Relaxed structures: ScTaAl4

One point defect at a time was put into ScTaAl4: Sc-on-Al antisite; Sc vacancy; Ta vacancy. The perfect cell has 24 atoms. Its lattice was held, and the atoms relaxed.

ScTaAl4 (F-43m), relaxed in PBEsol (our DFT code):
{"group": "F-43m", "cell": {"a": 7.328}, "sites": [["Al", "16e", 0.1247, 0.1247, 0.3753], ["Sc", "4a", 0, 0, 0], ["Ta", "4d", 0.25, 0.25, 0.75]]}

ScTaAl4 (F-43m), relaxed in OFR2 (VASP):
{"group": "F-43m", "cell": {"a": 7.324}, "sites": [["Al", "16e", 0.1246, 0.1246, 0.3754], ["Sc", "4a", 0, 0, 0], ["Ta", "4d", 0.25, 0.25, 0.75]]}

A neutral Sc-on-Al antisite in ScTaAl4 (F-43m), 24-atom cell, relaxed in r2SCAN (our DFT code):
{"group": "R3m", "cell": {"a": 10.395, "c": 12.731}, "sites": [["Al", "9b", 0.0842, 0.1685, 0.7941], ["Al", "9b", 0.167, 0.334, 0.958], ["Al", "9b", 0.1672, 0.0836, 0.4551], ["Al", "18c", 0.0843, 0.4171, 0.7917], ["Sc", "3a", 0, 0, 0.0016], ["Sc", "3a", 0, 0, 0.6241], ["Sc", "9b", 0.0018, 0.5009, 0.9998], ["Ta", "3a", 0, 0, 0.2482], ["Ta", "9b", 0.1675, 0.3351, 0.585]]}

A neutral Sc-on-Al antisite in ScTaAl4 (F-43m), 24-atom cell, relaxed in PBEsol (our DFT code):
{"group": "R3m", "cell": {"a": 10.363, "c": 12.692}, "sites": [["Al", "9b", 0.0842, 0.1684, 0.7935], ["Al", "9b", 0.167, 0.3341, 0.9581], ["Al", "9b", 0.1672, 0.0836, 0.4556], ["Al", "18c", 0.0843, 0.4172, 0.7917], ["Sc", "3a", 0, 0, 0.0014], ["Sc", "3a", 0, 0, 0.6241], ["Sc", "9b", 0.0017, 0.5009, 0.9996], ["Ta", "3a", 0, 0, 0.2484], ["Ta", "9b", 0.1673, 0.3347, 0.5853]]}

A neutral Sc-on-Al antisite in ScTaAl4 (F-43m), 24-atom cell, relaxed in OFR2 (VASP):
{"group": "R3m", "cell": {"a": 10.358, "c": 12.686}, "sites": [["Al", "9b", 0.0842, 0.1685, 0.7939], ["Al", "9b", 0.167, 0.3339, 0.958], ["Al", "9b", 0.1673, 0.0837, 0.4553], ["Al", "18c", 0.0844, 0.4171, 0.7917], ["Sc", "3a", 0, 0, 0.0015], ["Sc", "3a", 0, 0, 0.624], ["Sc", "9b", 0.0021, 0.501, 0.9998], ["Ta", "3a", 0, 0, 0.2483], ["Ta", "9b", 0.1675, 0.3349, 0.5851]]}

A neutral Sc vacancy in ScTaAl4 (F-43m), 24-atom cell, relaxed in r2SCAN (our DFT code):
{"group": "P-43m", "cell": {"a": 7.35}, "sites": [["Al", "4e", 0.3752, 0.3752, 0.3752], ["Al", "12i", 0.1238, 0.1238, 0.3739], ["Sc", "3c", 0, 0.5, 0.5], ["Ta", "4e", 0.2518, 0.2518, 0.7482]]}

A neutral Sc vacancy in ScTaAl4 (F-43m), 24-atom cell, relaxed in PBEsol (our DFT code):
{"group": "P-43m", "cell": {"a": 7.328}, "sites": [["Al", "4e", 0.3751, 0.3751, 0.3751], ["Al", "12i", 0.1238, 0.1238, 0.3738], ["Sc", "3c", 0, 0.5, 0.5], ["Ta", "4e", 0.2522, 0.2522, 0.7478]]}

A neutral Sc vacancy in ScTaAl4 (F-43m), 24-atom cell, relaxed in OFR2 (VASP):
{"group": "P-43m", "cell": {"a": 7.324}, "sites": [["Al", "4e", 0.3751, 0.3751, 0.3751], ["Al", "12i", 0.1237, 0.1237, 0.3738], ["Sc", "3c", 0, 0.5, 0.5], ["Ta", "4e", 0.2521, 0.2521, 0.7479]]}

A neutral Ta vacancy in ScTaAl4 (F-43m), 24-atom cell, relaxed in r2SCAN (our DFT code):
{"group": "P-43m", "cell": {"a": 7.35}, "sites": [["Al", "4e", 0.1235, 0.1235, 0.1235], ["Al", "12i", 0.1171, 0.37, 0.37], ["Sc", "4e", 0.2567, 0.2567, 0.7433], ["Ta", "3d", 0, 0, 0.5]]}

A neutral Ta vacancy in ScTaAl4 (F-43m), 24-atom cell, relaxed in PBEsol (our DFT code):
{"group": "P-43m", "cell": {"a": 7.328}, "sites": [["Al", "4e", 0.1236, 0.1236, 0.1236], ["Al", "12i", 0.1174, 0.3702, 0.3702], ["Sc", "4e", 0.2565, 0.2565, 0.7435], ["Ta", "3d", 0, 0, 0.5]]}

A neutral Ta vacancy in ScTaAl4 (F-43m), 24-atom cell, relaxed in OFR2 (VASP):
{"group": "P-43m", "cell": {"a": 7.324}, "sites": [["Al", "4e", 0.1237, 0.1237, 0.1237], ["Al", "12i", 0.1178, 0.3705, 0.3705], ["Sc", "4e", 0.2558, 0.2558, 0.7442], ["Ta", "3d", 0, 0, 0.5]]}
